Relaxed structures: Pd3AgZn

One point defect at a time was put into Pd3AgZn: Ag-on-Zn antisite; Ag vacancy; C interstitial. The perfect cell has 30 atoms. Its lattice was held, and the atoms relaxed.

Pd3AgZn (C2/m), relaxed in PBEsol:
{"group": "C2/m", "cell": {"a": 14.639, "b": 2.844, "c": 7.259, "beta": 104.44}, "sites": [["Ag", "4i", 0.0961, 0.5, 0.0453], ["Pd", "4i", 0.0008, 0, 0.7145], ["Pd", "4i", 0.1947, 0, 0.355], ["Pd", "4i", 0.2004, 0, 0.842], ["Zn", "4i", 0.1087, 0.5, 0.5565]]}

Pd3AgZn (C2/m), relaxed in r2SCAN+D3(BJ):
{"group": "C2/m", "cell": {"a": 14.748, "b": 2.874, "c": 7.157, "beta": 104.12}, "sites": [["Ag", "4i", 0.0959, 0.5, 0.0446], ["Pd", "4i", 0.0009, 0, 0.7128], ["Pd", "4i", 0.1935, 0, 0.3568], ["Pd", "4i", 0.2005, 0, 0.84], ["Zn", "4i", 0.1084, 0.5, 0.5571]]}

A neutral Ag-on-Zn antisite in Pd3AgZn (C2/m), 30-atom cell, relaxed in r2SCAN:
30
Lattice="-1.4605 0 7.0855 -7.4015 -4.3333 0.335 7.4015 -4.3333 -0.335" pbc="T T T"
Ag 1.374 -7.243 0.263
Ag 1.366 -4.333 0.273
Ag 1.374 -1.424 0.263
Pd 4.204 -4.333 0.953
Pd -3.231 -5.82 1.186
Pd -3.231 -2.847 1.186
Pd 6.962 -4.333 1.729
Pd -0.376 -5.829 1.974
Pd -0.376 -2.838 1.974
Pd 2.359 -5.782 2.411
Pd 2.359 -2.885 2.411
Pd -5.037 -4.333 2.763
Zn -2.255 -7.171 3.206
Ag -2.233 -4.333 3.206
Zn -2.255 -1.496 3.206
Zn 0.731 -4.333 3.841
Zn 0.79 -7.211 3.871
Zn 0.79 -1.456 3.871
Pd 3.608 -4.333 4.335
Pd -3.847 -5.817 4.755
Pd -3.847 -2.849 4.755
Pd -1.012 -5.817 5.12
Pd -1.012 -2.85 5.12
Pd -8.435 -4.333 5.358
Pd 1.722 -5.742 5.802
Pd 1.722 -2.925 5.802
Pd -5.686 -4.333 6.128
Ag -2.808 -7.252 6.837
Ag -2.816 -4.333 6.844
Ag -2.808 -1.415 6.837

A neutral Ag-on-Zn antisite in Pd3AgZn (C2/m), 30-atom cell, relaxed in PBEsol:
30
Lattice="-1.4637 0 7.11 -7.3105 -4.2665 0.3583 7.3105 -4.2665 -0.3583" pbc="T T T"
Ag 1.354 -7.13 0.262
Ag 1.353 -4.267 0.272
Ag 1.354 -1.403 0.262
Pd 4.152 -4.267 0.926
Pd -3.187 -5.72 1.198
Pd -3.187 -2.813 1.198
Pd 6.876 -4.266 1.691
Pd -0.376 -5.73 1.961
Pd -0.376 -2.803 1.961
Pd 2.339 -5.693 2.396
Pd 2.339 -2.84 2.396
Pd -4.97 -4.266 2.77
Zn -2.233 -7.062 3.228
Ag -2.207 -4.266 3.231
Zn -2.233 -1.471 3.228
Zn 0.713 -4.266 3.85
Zn 0.764 -7.098 3.875
Zn 0.764 -1.435 3.875
Pd 3.527 -4.266 4.35
Pd -3.827 -5.719 4.78
Pd -3.827 -2.814 4.78
Pd -1.043 0 5.059
Pd -1.022 -5.722 5.158
Pd -1.022 -2.811 5.158
Pd 1.684 -5.66 5.832
Pd 1.684 -2.873 5.832
Pd -5.636 -4.266 6.18
Ag -2.799 -7.136 6.859
Ag -2.803 -4.266 6.863
Ag -2.799 -1.397 6.859

A neutral Ag-on-Zn antisite in Pd3AgZn (C2/m), 30-atom cell, relaxed in r2SCAN+D3(BJ):
30
Lattice="-1.4431 0 7.0102 -7.3672 -4.3106 0.3203 7.3672 -4.3106 -0.3203" pbc="T T T"
Ag 1.367 -7.206 0.262
Ag 1.358 -4.311 0.273
Ag 1.367 -1.416 0.262
Pd 4.185 -4.311 0.947
Pd -3.214 -5.788 1.166
Pd -3.214 -2.833 1.166
Pd 6.935 -4.311 1.718
Pd -0.371 -5.798 1.951
Pd -0.371 -2.823 1.951
Pd 2.35 -5.751 2.39
Pd 2.35 -2.87 2.39
Pd -5.009 -4.311 2.728
Zn -2.238 -7.133 3.168
Ag -2.216 -4.311 3.167
Zn -2.238 -1.488 3.168
Zn 0.789 -7.174 3.833
Zn 0.73 -4.311 3.802
Zn 0.789 -1.448 3.833
Pd 3.6 -4.311 4.297
Pd -3.818 -5.786 4.703
Pd -3.818 -2.835 4.703
Pd -1.023 0 4.974
Pd -1.003 -5.786 5.068
Pd -1.003 -2.836 5.068
Pd 1.72 -5.71 5.744
Pd 1.72 -2.911 5.744
Pd -5.652 -4.311 6.057
Ag -2.782 -7.215 6.764
Ag -2.789 -4.311 6.772
Ag -2.782 -1.406 6.764

A neutral Ag vacancy in Pd3AgZn (C2/m), 30-atom cell, relaxed in r2SCAN:
29
Lattice="-1.4605 0 7.0855 -7.4015 -4.3333 0.335 7.4015 -4.3333 -0.335" pbc="T T T"
Ag 1.234 -4.333 0.246
Ag 1.356 -7.22 0.261
Ag 1.356 -1.447 0.261
Pd 4.209 -4.333 0.909
Pd -3.16 -5.743 1.215
Pd -3.16 -2.924 1.215
Pd 6.957 -4.333 1.716
Pd -0.445 -5.771 2.047
Pd -0.445 -2.895 2.047
Pd 2.375 -5.79 2.388
Pd 2.375 -2.877 2.388
Pd -5.023 -4.333 2.742
Zn -2.291 -7.206 3.206
Zn -2.275 -4.333 3.215
Zn -2.291 -1.461 3.206
Zn 0.803 -7.212 3.862
Zn 0.819 -4.333 3.857
Zn 0.803 -1.454 3.862
Pd 3.592 -4.333 4.381
Pd -3.793 -5.748 4.759
Pd -3.793 -2.918 4.759
Pd -1.021 -5.776 5.028
Pd -1.021 -2.891 5.028
Pd -8.434 -4.333 5.366
Pd 1.726 -5.775 5.831
Pd 1.726 -2.892 5.831
Pd -5.681 -4.333 6.145
Ag -2.793 -7.187 6.84
Ag -2.793 -1.48 6.84

A neutral Ag vacancy in Pd3AgZn (C2/m), 30-atom cell, relaxed in PBEsol:
29
Lattice="-1.4637 0 7.11 -7.3105 -4.2665 0.3583 7.3105 -4.2665 -0.3583" pbc="T T T"
Ag 1.217 -4.266 0.245
Ag 1.338 -7.108 0.263
Ag 1.338 -1.425 0.263
Pd 4.158 -4.266 0.884
Pd -3.12 -5.656 1.216
Pd -3.12 -2.877 1.216
Pd 6.873 -4.267 1.678
Pd -0.44 -5.683 2.035
Pd -0.44 -2.85 2.035
Pd 2.354 -5.697 2.373
Pd 2.354 -2.836 2.373
Pd -4.951 -4.266 2.749
Zn -2.267 -7.098 3.227
Zn -2.254 -4.266 3.235
Zn -2.267 -1.435 3.227
Zn 0.781 -7.101 3.867
Zn 0.794 -4.266 3.864
Zn 0.781 -1.432 3.867
Pd 3.516 -4.266 4.395
Pd -3.78 -5.661 4.792
Pd -3.78 -2.872 4.792
Pd -1.032 -5.687 5.066
Pd -1.032 -2.846 5.066
Pd -8.35 -4.266 5.428
Pd 1.684 -5.687 5.858
Pd 1.684 -2.846 5.858
Pd -5.631 -4.266 6.198
Ag -2.78 -7.074 6.861
Ag -2.78 -1.459 6.861

A neutral Ag vacancy in Pd3AgZn (C2/m), 30-atom cell, relaxed in r2SCAN+D3(BJ):
29
Lattice="-1.4431 0 7.0102 -7.3672 -4.3106 0.3203 7.3672 -4.3106 -0.3203" pbc="T T T"
Ag 1.229 -4.311 0.248
Ag 1.35 -7.184 0.264
Ag 1.35 -1.438 0.264
Pd 4.194 -4.311 0.905
Pd -3.137 -5.707 1.185
Pd -3.137 -2.914 1.185
Pd 6.93 -4.311 1.706
Pd -0.439 -5.737 2.013
Pd -0.439 -2.884 2.013
Pd 2.371 -5.762 2.369
Pd 2.371 -2.859 2.369
Pd -4.994 -4.311 2.711
Zn -2.273 -7.162 3.168
Zn -2.258 -4.311 3.177
Zn -2.273 -1.46 3.168
Zn 0.796 -7.17 3.821
Zn 0.814 -4.311 3.815
Zn 0.796 -1.451 3.821
Pd 3.586 -4.311 4.341
Pd -3.765 -5.714 4.718
Pd -3.765 -2.907 4.718
Pd -1.015 -5.742 4.986
Pd -1.015 -2.879 4.986
Pd -1.024 0 4.981
Pd 1.724 -5.742 5.773
Pd 1.724 -2.879 5.773
Pd -5.655 -4.311 6.068
Ag -2.764 -7.153 6.766
Ag -2.764 -1.469 6.766

A neutral C interstitial in Pd3AgZn (C2/m), 30-atom cell, relaxed in r2SCAN:
31
Lattice="-1.4605 0 7.0855 -7.4015 -4.3333 0.335 7.4015 -4.3333 -0.335" pbc="T T T"
Ag 1.41 -7.256 0.278
Ag 1.41 -4.393 0.278
Ag 1.369 -1.491 0.294
Pd 4.254 -4.416 0.973
Pd -3.147 -2.899 1.308
Pd -3.153 -5.824 1.354
Pd -0.383 -2.936 2.04
Pd -0.383 -0.047 2.04
Pd -0.382 -5.824 2.053
Pd 2.378 -5.824 2.405
Pd 2.392 -2.963 2.412
Pd -5.01 -4.353 2.747
Zn -2.164 -7.31 3.242
Zn -2.164 -4.339 3.242
Zn -2.171 -1.491 3.228
Zn 0.822 -1.491 3.83
Zn 0.831 -7.256 3.853
Zn 0.831 -4.393 3.853
Pd 3.656 -4.418 4.34
Pd -3.744 -5.824 4.648
Pd -3.746 -2.897 4.675
Pd -0.948 -5.824 5.055
Pd -0.959 -2.929 5.06
Pd -0.959 -0.053 5.06
Pd 1.784 -5.824 5.821
Pd 1.751 -2.987 5.84
Pd -5.65 -4.328 6.175
C -4.441 -5.824 6.488
Ag -2.715 -7.331 6.842
Ag -2.715 -4.317 6.842
Ag -2.777 -1.491 6.837

A neutral C interstitial in Pd3AgZn (C2/m), 30-atom cell, relaxed in PBEsol:
31
Lattice="-1.4637 0 7.11 -7.3105 -4.2665 0.3583 7.3105 -4.2665 -0.3583" pbc="T T T"
Ag 1.392 -7.145 0.276
Ag 1.392 -4.324 0.276
Ag 1.353 -1.468 0.289
Pd 4.199 -4.345 0.948
Pd -3.111 -2.857 1.307
Pd -3.12 -5.735 1.357
Pd -0.374 -5.735 2.046
Pd -0.379 -2.89 2.03
Pd -0.379 -0.046 2.03
Pd 2.36 -5.735 2.392
Pd 2.367 -2.915 2.398
Pd -4.943 -4.287 2.757
Zn -2.157 -1.468 3.247
Zn -2.147 -7.195 3.259
Zn -2.147 -4.274 3.259
Zn 0.799 -1.468 3.844
Zn 0.811 -7.146 3.863
Zn 0.811 -4.323 3.863
Pd 3.577 -4.347 4.352
Pd -3.728 -5.735 4.676
Pd -3.733 -2.855 4.71
Pd -0.955 -5.735 5.087
Pd -0.973 -2.884 5.096
Pd -0.973 -0.052 5.096
Pd 1.746 -5.735 5.849
Pd 1.707 -2.938 5.861
Pd -5.603 -4.265 6.219
C -4.366 -5.735 6.528
Ag -2.709 -7.21 6.866
Ag -2.709 -4.259 6.866
Ag -2.767 -1.468 6.861

A neutral C interstitial in Pd3AgZn (C2/m), 30-atom cell, relaxed in r2SCAN+D3(BJ):
31
Lattice="-1.4431 0 7.0102 -7.3672 -4.3106 0.3203 7.3672 -4.3106 -0.3203" pbc="T T T"
Ag 1.4 -7.217 0.276
Ag 1.4 -4.37 0.276
Ag 1.367 -1.483 0.291
Pd 4.236 -4.391 0.966
Pd -3.138 -5.794 1.35
Pd -3.131 -2.886 1.286
Pd -0.376 -5.794 2.024
Pd -0.374 -2.918 2.012
Pd -0.374 -0.048 2.012
Pd 2.371 -5.794 2.383
Pd 2.38 -2.951 2.39
Pd -4.987 -4.327 2.71
Zn -2.141 -7.277 3.205
Zn -2.141 -4.311 3.205
Zn -2.152 -1.483 3.191
Zn 0.826 -7.217 3.816
Zn 0.826 -4.37 3.816
Zn 0.822 -1.483 3.796
Pd 3.645 -4.393 4.303
Pd -3.715 -5.794 4.579
Pd -3.722 -2.884 4.623
Pd -0.941 -5.794 5.009
Pd -0.949 -2.912 5.015
Pd -0.949 -0.054 5.015
Pd 1.784 -5.794 5.764
Pd 1.751 -2.972 5.782
Pd -5.616 -4.305 6.102
C -4.402 -5.794 6.415
Ag -2.694 -7.29 6.767
Ag -2.694 -4.298 6.767
Ag -2.751 -1.483 6.763
